Relaxed structures: CdZnS2

Films of CdZnS2 with (010) faces were cut to different thicknesses. Each has the bulk's composition, and bare surfaces. Indices refer to the conventional cell of the ordered crystal (Cm). On the cubic axes of the simpler crystal in which Zn and Cd aren't told apart, (010) is of the type {110}. The in-plane lattice was held at the bulk's, and all atoms relaxed.

CdZnS2 (Cm), relaxed in HSE06:
{"group": "Cm", "cell": {"a": 13.229, "b": 3.977, "c": 6.959, "beta": 99.71}, "sites": [["Cd", "2a", 0.2433, 0, 0.7335], ["Cd", "2a", 0.4997, 0.5, 0.9993], ["S", "2a", 0.1727, 0.5, 0.5289], ["S", "2a", 0.1945, 0, 0.0714], ["S", "2a", 0.4292, 0.5, 0.3175], ["S", "2a", 0.4376, 0, 0.7877], ["Zn", "2a", 0.2483, 0.5, 0.2455], ["Zn", "2a", 0.4921, 0, 0.4842]]}

CdZnS2 (Cm), relaxed in r2SCAN+D4:
{"group": "Cm", "cell": {"a": 13.117, "b": 3.937, "c": 6.92, "beta": 99.59}, "sites": [["Cd", "2a", 0.0001, 0, 0.0012], ["Cd", "2a", 0.2431, 0, 0.7329], ["S", "2a", 0.1717, 0.5, 0.5263], ["S", "2a", 0.1956, 0, 0.0724], ["S", "2a", 0.4287, 0.5, 0.3191], ["S", "2a", 0.4381, 0, 0.7867], ["Zn", "2a", 0.2483, 0.5, 0.2455], ["Zn", "2a", 0.4918, 0, 0.4838]]}

The (010) surface of CdZnS2 (Cm), 3.9 Å film, relaxed in HSE06:
16
Lattice="6.9582 -0.0048 0 -2.2207 13.0412 0 0 0 14.9629" pbc="T T F"
S -1.218 8.87 6.184
S 3.232 12.199 6.256
S 3.15 2.19 6.52
S 1.075 5.39 6.457
Cd 3.634 9.87 6.975
Zn 3.561 0.036 7.149
Cd -0.963 6.612 7.144
Zn 1.317 3.297 7.312
Zn 0.207 9.817 7.651
Cd 0.148 0.092 7.819
Zn 2.451 6.557 7.814
Cd 4.744 3.349 7.988
S 2.039 8.711 8.443
S -0.035 11.911 8.506
S 4.342 5.678 8.707
S -0.108 2.349 8.779

The (010) surface of CdZnS2 (Cm), 3.9 Å film, relaxed in PBEsol:
16
Lattice="6.8846 -0.0004 0 -2.1892 12.8871 0 0 0 14.9629" pbc="T T F"
S -1.198 8.768 6.184
S 3.197 12.06 6.242
S 1.073 5.326 6.447
S 3.114 2.163 6.497
Cd 3.601 9.76 7.007
Zn 3.521 0.038 7.161
Cd -0.945 6.534 7.17
Zn 1.309 3.256 7.319
Zn 0.214 9.699 7.644
Cd 0.149 0.09 7.793
Zn 2.427 6.482 7.801
Cd 4.696 3.316 7.956
S 2.019 8.607 8.466
S -0.021 11.769 8.516
S 4.291 5.617 8.721
S -0.103 2.325 8.779

The (010) surface of CdZnS2 (Cm), 3.9 Å film, relaxed in r2SCAN:
16
Lattice="6.9436 0.0025 0 -2.2025 12.9805 0 0 0 14.9629" pbc="T T F"
S -1.2 8.839 6.183
S 3.225 12.153 6.248
S 3.131 2.172 6.513
S 1.087 5.36 6.459
Cd 3.636 9.832 6.998
Zn 3.553 0.037 7.157
Cd -0.946 6.587 7.167
Zn 1.323 3.282 7.321
Zn 0.221 9.772 7.642
Cd 0.156 0.097 7.796
Zn 2.452 6.527 7.806
Cd 4.738 3.342 7.965
S 2.03 8.662 8.449
S -0.014 11.851 8.504
S 4.326 5.663 8.715
S -0.099 2.348 8.78

The (010) surface of CdZnS2 (Cm), 5.9 Å film, relaxed in HSE06:
24
Lattice="6.9582 -0.0048 0 -2.2207 13.0412 0 0 0 16.9258" pbc="T T F"
S 3.285 2.246 6.335
S 3.3 12.235 6.308
S 1.285 5.532 6.426
S -1.094 9.021 6.405
Cd -0.902 6.6 6.763
Cd 3.57 9.838 6.771
Zn 3.508 0.055 6.874
Zn 1.369 3.313 6.877
S -0.057 2.419 8.463
Cd 4.433 3.094 8.463
S 4.461 5.634 8.463
Zn 2.194 6.314 8.463
S 2.08 8.706 8.463
Zn -0.124 9.636 8.463
S -0.033 12.041 8.463
Cd 4.505 12.908 8.463
Zn 1.369 3.313 10.049
Zn 3.508 0.055 10.051
Cd -0.902 6.6 10.163
Cd 3.57 9.838 10.155
S 1.285 5.532 10.5
S -1.094 9.021 10.521
S 3.285 2.246 10.59
S 3.3 12.235 10.618

The (010) surface of CdZnS2 (Cm), 5.9 Å film, relaxed in PBEsol:
24
Lattice="6.8846 -0.0004 0 -2.1892 12.8871 0 0 0 16.9258" pbc="T T F"
S 3.249 2.219 6.334
S 3.27 12.105 6.306
S 1.292 5.467 6.432
S -1.058 8.931 6.41
Cd -0.872 6.53 6.817
Cd 3.551 9.734 6.827
Zn 3.475 0.062 6.924
Zn 1.364 3.277 6.927
S -0.072 2.383 8.463
Cd 4.361 3.044 8.463
S 4.398 5.564 8.463
Zn 2.156 6.228 8.463
S 2.047 8.589 8.463
Zn -0.127 9.513 8.463
S -0.037 11.886 8.463
Cd 4.443 12.744 8.463
Zn 3.475 0.062 10.001
Zn 1.364 3.277 9.999
Cd -0.872 6.53 10.108
Cd 3.551 9.734 10.099
S 1.292 5.467 10.494
S -1.058 8.931 10.516
S 3.249 2.219 10.592
S 3.27 12.105 10.62

The (010) surface of CdZnS2 (Cm), 5.9 Å film, relaxed in r2SCAN:
24
Lattice="6.9436 0.0025 0 -2.2025 12.9805 0 0 0 16.9258" pbc="T T F"
S 3.269 2.231 6.332
S 3.295 12.192 6.304
S 1.303 5.502 6.431
S -1.071 8.997 6.41
Cd -0.879 6.576 6.787
Cd 3.572 9.799 6.796
Zn 3.504 0.062 6.901
Zn 1.379 3.3 6.905
S -0.056 2.413 8.463
Cd 4.413 3.076 8.463
S 4.446 5.616 8.463
Zn 2.189 6.278 8.463
S 2.066 8.652 8.463
Zn -0.118 9.592 8.463
S -0.017 11.981 8.463
Cd 4.502 12.847 8.463
Zn 3.504 0.062 10.025
Zn 1.379 3.3 10.021
Cd -0.879 6.576 10.139
Cd 3.572 9.799 10.13
S 1.303 5.502 10.495
S -1.071 8.997 10.516
S 3.269 2.231 10.593
S 3.295 12.192 10.622

The (010) surface of CdZnS2 (Cm), 7.9 Å film, relaxed in HSE06:
32
Lattice="6.9582 -0.0048 0 -2.2207 13.0412 0 0 0 18.8886" pbc="T T F"
S 3.315 12.245 6.222
S 3.238 2.232 6.31
S -1.067 9.025 6.34
S 1.25 5.52 6.417
Cd 3.636 9.879 6.835
Zn 3.57 0.072 6.944
Cd -0.895 6.634 6.887
Zn 1.375 3.332 7
Cd 4.626 12.956 8.239
Cd 4.479 3.123 8.3
Zn 2.218 6.367 8.348
Zn -0.029 9.691 8.301
S 4.453 5.649 8.517
S 2.135 8.737 8.461
S 0.047 12.061 8.514
S -0.037 2.443 8.57
S -1.147 8.964 10.319
S 3.245 2.217 10.428
S 1.157 5.541 10.374
S 3.343 12.169 10.371
Zn 1.107 12.888 10.541
Zn 1.081 3.17 10.588
Cd 5.736 6.436 10.649
Cd 3.369 9.643 10.588
Zn 2.46 6.593 11.945
Zn 0.265 9.853 11.888
Cd 0.216 0.114 12.001
Cd 4.746 3.358 12.054
S 0.044 2.504 12.548
S 0.14 12.041 12.472
S 2.127 8.752 12.578
S 4.425 5.725 12.667

The (010) surface of CdZnS2 (Cm), 7.9 Å film, relaxed in PBEsol:
32
Lattice="6.8846 -0.0004 0 -2.1892 12.8871 0 0 0 18.8886" pbc="T T F"
S 3.284 12.112 6.234
S 3.2 2.203 6.316
S 1.254 5.456 6.432
S -1.035 8.932 6.361
Cd 3.619 9.78 6.914
Zn 3.542 0.081 7.001
Cd -0.863 6.567 6.96
Zn 1.376 3.299 7.053
Cd 4.577 12.8 8.249
Cd 4.421 3.077 8.304
Zn -0.029 9.573 8.317
Zn 2.184 6.285 8.36
S 4.394 5.58 8.536
S 2.105 8.624 8.484
S 0.051 11.914 8.534
S -0.039 2.414 8.587
S -1.134 8.858 10.302
S 3.199 2.181 10.405
S 1.146 5.47 10.355
S 3.3 12.024 10.353
Zn 1.089 12.728 10.528
Zn 1.066 3.13 10.571
Cd 5.671 6.356 10.64
Cd 3.326 9.52 10.585
Zn 0.281 9.742 11.835
Cd 0.231 0.124 11.928
Zn 2.447 6.525 11.888
Cd 4.713 3.336 11.975
S 0.059 2.489 12.528
S 0.159 11.9 12.457
S 2.106 8.647 12.573
S 4.379 5.669 12.655

The (010) surface of CdZnS2 (Cm), 7.9 Å film, relaxed in r2SCAN:
32
Lattice="6.9436 0.0025 0 -2.2025 12.9805 0 0 0 18.8886" pbc="T T F"
S 3.307 12.202 6.216
S 3.215 2.213 6.309
S 1.268 5.491 6.431
S -1.042 9 6.352
Cd -0.869 6.614 6.93
Cd 3.644 9.846 6.874
Zn 3.566 0.078 6.969
Zn 1.384 3.32 7.031
Cd 4.63 12.9 8.23
Cd 4.463 3.104 8.295
Zn -0.018 9.647 8.308
Zn 2.215 6.333 8.358
S 4.439 5.629 8.532
S 2.126 8.687 8.471
S 0.065 12.002 8.52
S -0.033 2.439 8.579
S -1.134 8.929 10.309
S 3.228 2.197 10.418
S 1.166 5.512 10.369
S 3.338 12.119 10.357
Zn 1.114 12.823 10.531
Zn 1.083 3.157 10.581
Cd 3.362 9.594 10.593
Cd 5.731 6.41 10.659
Zn 2.465 6.568 11.919
Zn 0.283 9.811 11.857
Cd 0.232 0.124 11.958
Cd 4.745 3.356 12.015
S 0.059 2.51 12.537
S 0.166 11.981 12.457
S 2.114 8.703 12.58
S 4.408 5.712 12.672

The (010) surface of CdZnS2 (Cm), 9.8 Å film, relaxed in HSE06:
40
Lattice="6.9582 -0.0048 0 -2.2207 13.0412 0 0 0 20.8515" pbc="T T F"
S 3.332 12.27 6.246
S 3.277 2.242 6.289
S 1.301 5.54 6.413
S -1.048 9.07 6.384
Cd -0.847 6.662 6.79
Cd 3.632 9.896 6.795
Zn 3.568 0.081 6.921
Zn 1.406 3.338 6.934
Cd 4.491 3.127 8.317
Cd 4.6 12.956 8.319
S 4.481 5.659 8.397
Zn 2.235 6.359 8.39
S 2.12 8.73 8.401
Zn -0.05 9.693 8.396
S -0.019 2.454 8.494
S 0.033 12.07 8.486
S 3.288 2.244 10.426
Zn 1.122 3.184 10.426
S 1.239 5.559 10.426
Cd 5.795 6.431 10.426
S -1.111 8.994 10.426
Cd 3.368 9.633 10.426
S 3.332 12.18 10.426
Zn 1.091 12.919 10.426
S -0.019 2.454 12.358
S 0.033 12.07 12.366
Cd 4.491 3.127 12.534
S 4.481 5.659 12.454
Zn 2.235 6.359 12.461
S 2.12 8.73 12.45
Zn -0.05 9.693 12.455
Cd 4.6 12.956 12.533
Zn 3.568 0.081 13.931
Zn 1.406 3.338 13.917
Cd -0.847 6.662 14.061
Cd 3.632 9.896 14.056
S 1.301 5.54 14.438
S -1.048 9.07 14.468
S 3.277 2.242 14.563
S 3.332 12.27 14.606

The (010) surface of CdZnS2 (Cm), 9.8 Å film, relaxed in PBEsol:
40
Lattice="6.8846 -0.0004 0 -2.1892 12.8871 0 0 0 20.8515" pbc="T T F"
S 3.242 2.215 6.31
S 3.303 12.14 6.27
S 1.308 5.477 6.444
S -1.013 8.981 6.416
Cd -0.813 6.597 6.876
Cd 3.616 9.797 6.885
Zn 3.54 0.091 6.991
Zn 1.407 3.304 7.004
Cd 4.431 3.082 8.337
Cd 4.551 12.8 8.34
S 4.423 5.591 8.423
Zn 2.204 6.277 8.416
S 2.09 8.617 8.429
Zn -0.047 9.577 8.423
S -0.024 2.425 8.522
S 0.036 11.921 8.514
S 3.243 2.212 10.426
Zn 1.105 3.145 10.426
S 1.232 5.488 10.426
Cd 5.736 6.353 10.426
S -1.09 8.89 10.426
Cd 3.338 9.515 10.426
S 3.293 12.039 10.426
Zn 1.078 12.765 10.426
S -0.024 2.425 12.33
S 0.036 11.921 12.337
S 4.423 5.591 12.428
Zn 2.204 6.277 12.435
S 2.09 8.617 12.422
Zn -0.047 9.577 12.429
Cd 4.431 3.082 12.514
Cd 4.551 12.8 12.511
Zn 1.407 3.304 13.847
Zn 3.54 0.091 13.86
Cd -0.813 6.597 13.975
Cd 3.616 9.797 13.966
S 1.308 5.477 14.408
S -1.013 8.981 14.435
S 3.242 2.215 14.541
S 3.303 12.14 14.582

The (010) surface of CdZnS2 (Cm), 9.8 Å film, relaxed in r2SCAN:
40
Lattice="6.9436 0.0025 0 -2.2025 12.9805 0 0 0 20.8515" pbc="T T F"
S 3.257 2.225 6.295
S 3.327 12.231 6.251
S 1.318 5.509 6.43
S -1.025 9.05 6.401
Cd -0.821 6.644 6.829
Cd 3.636 9.864 6.838
Zn 3.565 0.089 6.956
Zn 1.416 3.325 6.971
Cd 4.476 3.11 8.321
Cd 4.605 12.899 8.324
S 4.467 5.642 8.405
Zn 2.233 6.323 8.402
S 2.109 8.678 8.411
Zn -0.04 9.651 8.409
S -0.015 2.45 8.508
S 0.053 12.011 8.499
S 3.272 2.227 10.426
Zn 1.123 3.169 10.426
S 1.252 5.527 10.426
Cd 5.795 6.403 10.426
S -1.093 8.96 10.426
Cd 3.368 9.582 10.426
S 3.328 12.129 10.426
Zn 1.1 12.859 10.426
S -0.015 2.45 12.344
S 4.467 5.642 12.446
Zn 2.233 6.323 12.45
S 2.109 8.678 12.441
Zn -0.04 9.651 12.442
S 0.053 12.011 12.352
Cd 4.476 3.11 12.531
Cd 4.605 12.899 12.528
Zn 3.565 0.089 13.896
Zn 1.416 3.325 13.88
Cd -0.821 6.644 14.022
Cd 3.636 9.864 14.014
S 1.318 5.509 14.421
S -1.025 9.05 14.45
S 3.257 2.225 14.557
S 3.327 12.231 14.601

The (010) surface of CdZnS2 (Cm), 9.8 Å film, relaxed in r2SCAN+D4:
40
Lattice="6.9212 0.0068 0 -2.1872 12.9347 0 0 0 20.8515" pbc="T T F"
S 3.249 2.221 6.298
S 3.329 12.192 6.255
S 1.321 5.495 6.435
S -1.011 9.024 6.406
Cd -0.817 6.622 6.839
Cd 3.628 9.83 6.849
Zn 3.554 0.09 6.964
Zn 1.411 3.315 6.979
Cd 4.46 3.1 8.327
Cd 4.598 12.856 8.33
S 4.456 5.625 8.413
Zn 2.227 6.302 8.409
S 2.107 8.648 8.42
Zn -0.035 9.618 8.416
S -0.015 2.442 8.515
S 0.062 11.97 8.507
S 3.263 2.222 10.426
Zn 1.12 3.158 10.426
S 1.252 5.508 10.426
Cd 5.781 6.384 10.426
S -1.084 8.929 10.426
Cd 3.364 9.551 10.426
S 3.327 12.09 10.426
Zn 1.105 12.816 10.426
S -0.015 2.442 12.337
S 0.062 11.97 12.345
S 4.456 5.625 12.438
Zn 2.227 6.302 12.443
S 2.107 8.648 12.432
Zn -0.035 9.618 12.435
Cd 4.46 3.1 12.525
Cd 4.598 12.856 12.521
Zn 3.554 0.09 13.888
Zn 1.411 3.315 13.872
Cd -0.817 6.622 14.012
Cd 3.628 9.83 14.002
S 1.321 5.495 14.416
S -1.011 9.024 14.445
S 3.249 2.221 14.553
S 3.329 12.192 14.596
